Relaxed structures: Au2PSe

In Au2PSe, every P atom was replaced by Nb, Ta, W or Bi. Each began in the structure of Au2PSe, and the atoms and the lattice relaxed within its symmetry.

Au2PSe (R-3m), unstable to distortion according to a learned potential, relaxed in PBEsol (our DFT code):
{"group": "R-3m", "cell": {"a": 3.711, "c": 18.292}, "sites": [["Au", "6c", 0, 0, 0.2575], ["P", "3a", 0, 0, 0], ["Se", "3b", 0, 0, 0.5]]}

Au2PSe (R-3m), unstable to distortion according to a learned potential, relaxed in vdW-DF3-opt2 (Quantum ESPRESSO):
{"group": "R-3m", "cell": {"a": 3.747, "c": 18.524}, "sites": [["Au", "6c", 0, 0, 0.2573], ["P", "3a", 0, 0, 0], ["Se", "3b", 0, 0, 0.5]]}

Au2PSe (R-3m), unstable to distortion according to a learned potential, relaxed in HISS (our DFT code):
{"group": "R-3m", "cell": {"a": 3.713, "c": 18.502}, "sites": [["Au", "6c", 0, 0, 0.2571], ["P", "3a", 0, 0, 0], ["Se", "3b", 0, 0, 0.5]]}

Au2NbSe (R-3m), unstable to distortion according to a learned potential, relaxed in vdW-DF3-opt2 (Quantum ESPRESSO):
{"group": "R-3m", "cell": {"a": 3.822, "c": 19.564}, "sites": [["Au", "6c", 0, 0, 0.2548], ["Nb", "3a", 0, 0, 0], ["Se", "3b", 0, 0, 0.5]]}

Au2NbSe (R-3m), unstable to distortion according to a learned potential, relaxed in r2SCAN (VASP):
{"group": "R-3m", "cell": {"a": 3.788, "c": 19.984}, "sites": [["Au", "6c", 0, 0, 0.2547], ["Nb", "3a", 0, 0, 0], ["Se", "3b", 0, 0, 0.5]]}

Au2NbSe (R-3m), unstable to distortion according to a learned potential, relaxed in HISS (our DFT code):
{"group": "R-3m", "cell": {"a": 3.711, "c": 20.398}, "sites": [["Au", "6c", 0, 0, 0.253], ["Nb", "3a", 0, 0, 0], ["Se", "3b", 0, 0, 0.5]]}

Au2NbSe (R-3m), unstable to distortion according to a learned potential, relaxed in HSE06 (our DFT code):
{"group": "R-3m", "cell": {"a": 3.746, "c": 20.166}, "sites": [["Au", "6c", 0, 0, 0.2536], ["Nb", "3a", 0, 0, 0], ["Se", "3b", 0, 0, 0.5]]}

Au2TaSe (R-3m), unstable to distortion according to a learned potential, relaxed in vdW-DF3-opt2 (Quantum ESPRESSO):
{"group": "R-3m", "cell": {"a": 3.701, "c": 20.649}, "sites": [["Au", "6c", 0, 0, 0.255], ["Se", "3b", 0, 0, 0.5], ["Ta", "3a", 0, 0, 0]]}

Au2TaSe (R-3m), unstable to distortion according to a learned potential, relaxed in r2SCAN (VASP):
{"group": "R-3m", "cell": {"a": 3.717, "c": 20.561}, "sites": [["Au", "6c", 0, 0, 0.255], ["Se", "3b", 0, 0, 0.5], ["Ta", "3a", 0, 0, 0]]}

Au2TaSe (R-3m), unstable to distortion according to a learned potential, relaxed in HISS (our DFT code):
{"group": "R-3m", "cell": {"a": 3.649, "c": 20.882}, "sites": [["Au", "6c", 0, 0, 0.2534], ["Se", "3b", 0, 0, 0.5], ["Ta", "3a", 0, 0, 0]]}

Au2TaSe (R-3m), unstable to distortion according to a learned potential, relaxed in HSE06 (our DFT code):
{"group": "R-3m", "cell": {"a": 3.667, "c": 20.843}, "sites": [["Au", "6c", 0, 0, 0.2538], ["Se", "3b", 0, 0, 0.5], ["Ta", "3a", 0, 0, 0]]}

Au2WSe (R-3m), unstable to distortion according to a learned potential, relaxed in vdW-DF3-opt2 (Quantum ESPRESSO):
{"group": "R-3m", "cell": {"a": 3.799, "c": 19.18}, "sites": [["Au", "6c", 0, 0, 0.2566], ["Se", "3b", 0, 0, 0.5], ["W", "3a", 0, 0, 0]]}

Au2WSe (R-3m), unstable to distortion according to a learned potential, relaxed in HISS (our DFT code):
{"group": "R-3m", "cell": {"a": 3.779, "c": 19.248}, "sites": [["Au", "6c", 0, 0, 0.2536], ["Se", "3b", 0, 0, 0.5], ["W", "3a", 0, 0, 0]]}

Au2BiSe (R-3m), unstable to distortion according to a learned potential, relaxed in vdW-DF3-opt2 (Quantum ESPRESSO):
{"group": "R-3m", "cell": {"a": 4.062, "c": 19.261}, "sites": [["Au", "6c", 0, 0, 0.2431], ["Bi", "3a", 0, 0, 0], ["Se", "3b", 0, 0, 0.5]]}

Au2BiSe (R-3m), unstable to distortion according to a learned potential, relaxed in r2SCAN (VASP):
{"group": "R-3m", "cell": {"a": 4.031, "c": 19.55}, "sites": [["Au", "6c", 0, 0, 0.2436], ["Bi", "3a", 0, 0, 0], ["Se", "3b", 0, 0, 0.5]]}

Au2BiSe (R-3m), unstable to distortion according to a learned potential, relaxed in HISS (our DFT code):
{"group": "R-3m", "cell": {"a": 3.991, "c": 19.714}, "sites": [["Au", "6c", 0, 0, 0.2429], ["Bi", "3a", 0, 0, 0], ["Se", "3b", 0, 0, 0.5]]}

Au2BiSe (R-3m), unstable to distortion according to a learned potential, relaxed in HSE06 (our DFT code):
{"group": "R-3m", "cell": {"a": 4.017, "c": 19.591}, "sites": [["Au", "6c", 0, 0, 0.2428], ["Bi", "3a", 0, 0, 0], ["Se", "3b", 0, 0, 0.5]]}
